Relaxed structures: GeSi2N4

The amount of S in GeSi2N4 was varied, by putting it in place of one N atom (site 5 of 8) in cells of 28 and 14 atoms. In each cell the atoms and the lattice relaxed.

S substituting for N (site 5 of 8) in GeSi2N4 (Pm), 6.25% S, relaxed in PBEsol (GPAW):
28
Lattice="0 6.0492 0 3.9157 0 6.7905 4.0419 -3.0246 -6.8635" pbc="T T T"
N 2.941 -1.512 -4.536
N 2.908 1.512 -4.538
Si 3.752 -0.001 -4.055
Si 3.752 3.026 -4.055
S 6.403 -1.512 -2.277
N 3.96 0.019 -2.306
N 3.96 3.006 -2.306
N 6.528 1.512 -2.096
Si 5.472 0.288 -1.475
Si 5.472 2.737 -1.475
Si 2.602 -0.004 -1.214
Si 2.602 3.028 -1.214
N 2.545 1.512 -0.3
N 2.576 4.537 -0.303
N 5.503 -0.02 0.235
N 5.503 3.045 0.235
Si 5.446 1.512 1.111
Si 5.451 -1.512 1.176
Ge 2.257 4.537 1.539
Ge 2.242 1.512 1.551
N 1.281 -0.01 2.006
N 1.281 3.035 2.006
N 4.026 1.512 2.114
N 4.007 4.537 2.174
Ge 4.461 1.512 3.885
Ge 4.194 4.537 4.011
N 5.14 -0.029 4.544
N 5.14 3.054 4.544

S substituting for N (site 5 of 8) in GeSi2N4 (Pm), 12.5% S, relaxed in PBEsol (GPAW):
14
Lattice="0 3.0429 0 -3.8328 0 -6.7539 -4.38 0 7.0642" pbc="T T T"
N -5.036 1.521 -4.464
Si -4.208 0 -3.964
N -4.045 0 -2.172
S -1.243 1.521 -1.6
Si -2.635 0 -1.211
Si -5.445 0 -1.069
N -5.614 1.521 -0.143
N -2.802 0 0.495
Si -2.751 1.521 1.377
Ge -5.989 1.521 1.741
N -6.954 0 2.31
N -4.214 1.521 2.327
Ge -3.753 1.521 4.093
N -2.8 0 4.454
